Relaxed structures: LaAg2SnGe

In LaAg2SnGe, one Ge atom in 5 was replaced by Al, Si or Ga. All runs used one cell of 25 atoms, in which the atoms and the lattice relaxed.

LaAg2SnGe (I4mm), relaxed in r2SCAN (VASP):
{"group": "I4mm", "cell": {"a": 4.463, "c": 11.435}, "sites": [["Ag", "4b", 0, 0.5, 0.2341], ["Ge", "2a", 0, 0, 0.6087], ["La", "2a", 0, 0, 0.0004], ["Sn", "2a", 0, 0, 0.3783]]}

LaAg2SnGe (I4mm), relaxed in PBEsol (VASP):
{"group": "I4mm", "cell": {"a": 4.415, "c": 11.273}, "sites": [["Ag", "4b", 0, 0.5, 0.2339], ["Ge", "2a", 0, 0, 0.61], ["La", "2a", 0, 0, 0.9997], ["Sn", "2a", 0, 0, 0.3779]]}

Al substituting for Ge in LaAg2SnGe (I4mm), 1 in 5, relaxed in r2SCAN (VASP):
{"group": "I4", "cell": {"a": 9.983, "c": 11.428}, "sites": [["Ag", "4b", 0, 0.5, 0.4663], ["Ag", "8c", 0.0969, 0.1959, 0.9658], ["Ag", "8c", 0.0986, 0.1994, 0.4669], ["Al", "2a", 0, 0, 0.5834], ["Ge", "8c", 0.1018, 0.6999, 0.092], ["La", "2a", 0, 0, 0.2037], ["La", "8c", 0.1011, 0.6976, 0.6999], ["Sn", "2a", 0, 0, 0.8132], ["Sn", "8c", 0.1016, 0.6995, 0.3229]]}

Al substituting for Ge in LaAg2SnGe (I4mm), 1 in 5, relaxed in PBEsol (VASP):
{"group": "I4", "cell": {"a": 9.872, "c": 11.277}, "sites": [["Ag", "4b", 0, 0.5, 0.4665], ["Ag", "8c", 0.0973, 0.1958, 0.966], ["Ag", "8c", 0.0992, 0.2007, 0.4665], ["Al", "2a", 0, 0, 0.582], ["Ge", "8c", 0.1011, 0.7, 0.0909], ["La", "2a", 0, 0, 0.2044], ["La", "8c", 0.1011, 0.6974, 0.7006], ["Sn", "2a", 0, 0, 0.8137], ["Sn", "8c", 0.102, 0.6994, 0.3234]]}

Si substituting for Ge in LaAg2SnGe (I4mm), 1 in 5, relaxed in r2SCAN (VASP):
{"group": "I4", "cell": {"a": 9.972, "c": 11.392}, "sites": [["Ag", "4b", 0, 0.5, 0.4652], ["Ag", "8c", 0.0971, 0.1945, 0.4694], ["Ag", "8c", 0.099, 0.1997, 0.9646], ["Ge", "8c", 0.1014, 0.6999, 0.0902], ["La", "2a", 0, 0, 0.1989], ["La", "8c", 0.0996, 0.6998, 0.7001], ["Si", "2a", 0, 0, 0.5918], ["Sn", "2a", 0, 0, 0.8181], ["Sn", "8c", 0.0997, 0.7011, 0.3216]]}

Si substituting for Ge in LaAg2SnGe (I4mm), 1 in 5, relaxed in PBEsol (VASP):
{"group": "I4", "cell": {"a": 9.86, "c": 11.234}, "sites": [["Ag", "4b", 0, 0.5, 0.4654], ["Ag", "8c", 0.0974, 0.1951, 0.4693], ["Ag", "8c", 0.099, 0.1994, 0.9648], ["Ge", "8c", 0.1012, 0.7, 0.0891], ["La", "2a", 0, 0, 0.2], ["La", "8c", 0.0996, 0.6999, 0.7005], ["Si", "2a", 0, 0, 0.5901], ["Sn", "2a", 0, 0, 0.8182], ["Sn", "8c", 0.0999, 0.701, 0.3222]]}

Ga substituting for Ge in LaAg2SnGe (I4mm), 1 in 5, relaxed in r2SCAN (VASP):
{"group": "I4", "cell": {"a": 9.976, "c": 11.436}, "sites": [["Ag", "4b", 0, 0.5, 0.4665], ["Ag", "8c", 0.0973, 0.197, 0.9658], ["Ag", "8c", 0.0992, 0.1996, 0.4664], ["Ga", "2a", 0, 0, 0.5864], ["Ge", "8c", 0.1017, 0.6999, 0.092], ["La", "2a", 0, 0, 0.2026], ["La", "8c", 0.1007, 0.6985, 0.6996], ["Sn", "2a", 0, 0, 0.8149], ["Sn", "8c", 0.101, 0.6996, 0.3226]]}

Ga substituting for Ge in LaAg2SnGe (I4mm), 1 in 5, relaxed in PBEsol (VASP):
{"group": "I4", "cell": {"a": 9.865, "c": 11.282}, "sites": [["Ag", "4b", 0, 0.5, 0.4664], ["Ag", "8c", 0.0978, 0.197, 0.9659], ["Ag", "8c", 0.0994, 0.2003, 0.4664], ["Ga", "2a", 0, 0, 0.5855], ["Ge", "8c", 0.1011, 0.6999, 0.0907], ["La", "2a", 0, 0, 0.203], ["La", "8c", 0.1007, 0.6983, 0.7004], ["Sn", "2a", 0, 0, 0.8156], ["Sn", "8c", 0.1012, 0.6997, 0.323]]}
